Crystal record: Zn3ScGaO6 (R3m)

Zn3ScGaO6 was built from Zn3InGaO6 (R3m; itself made from Zn3In2O6 by substitution) by replacing In by Sc.

Structure relaxed by PBE in the program VASP. Relaxed separately: the machine-learned potential SevenNet-l3i5+D3(BJ).

Computing times, on virtual CPUs of a shared server
Method | k-points | One run
PBE (VASP) | 9×9×9 | 5 min on 2 CPUs
SevenNet-l3i5+D3(BJ) | n/a | under 1 s on 1 CPU
One run is the wall time to compute the 11-atom cell from scratch, at fixed geometry with those k-points, plus any analysis of its bands, orbitals and charges, which differs between methods.

{"space_group": "R3m (No. 160, hexagonal axes)", "abc_angstrom": [3.317, 3.317, 42.491], "angles": [90, 90, 120], "sites": [["O", "3a", 0, 0, 0.0854], ["O", "3a", 0, 0, 0.9165], ["O", "3a", 0, 0, 0.803], ["O", "3a", 0, 0, 0.1872], ["O", "3a", 0, 0, 0.6893], ["O", "3a", 0, 0, 0.3118], ["Zn", "3a", 0, 0, 0.7361], ["Zn", "3a", 0, 0, 0.2647], ["Zn", "3a", 0, 0, 0.8694], ["Ga", "3a", 0, 0, 0.0004], ["Sc", "3a", 0, 0, 0.1361]]}

Sc has 5 O at 1.92 to 2.17 Å; Zn has 4 O at 1.99 to 2.03 Å; Ga has 6 O at 2.13 Å.

Property | PBE | SevenNet-l3i5+D3(BJ)
Band gap (eV) | 1.15 | n/a
Formation energy (eV/atom) | −1.895 | −1.940
Volume per atom (Å³) | 12.27 | 12.00
Bulk modulus (GPa) | n/a | 151
Harmonic-mean electron mass (m_e) | 0.221 | n/a
Harmonic-mean hole mass (m_e) | 0.90 | n/a

In PBE the gap is direct; the valence edge is mainly O p and Zn d.

At 0 K, SevenNet-l3i5+D3(BJ) finds no imaginary vibration in a supercell of 44 atoms.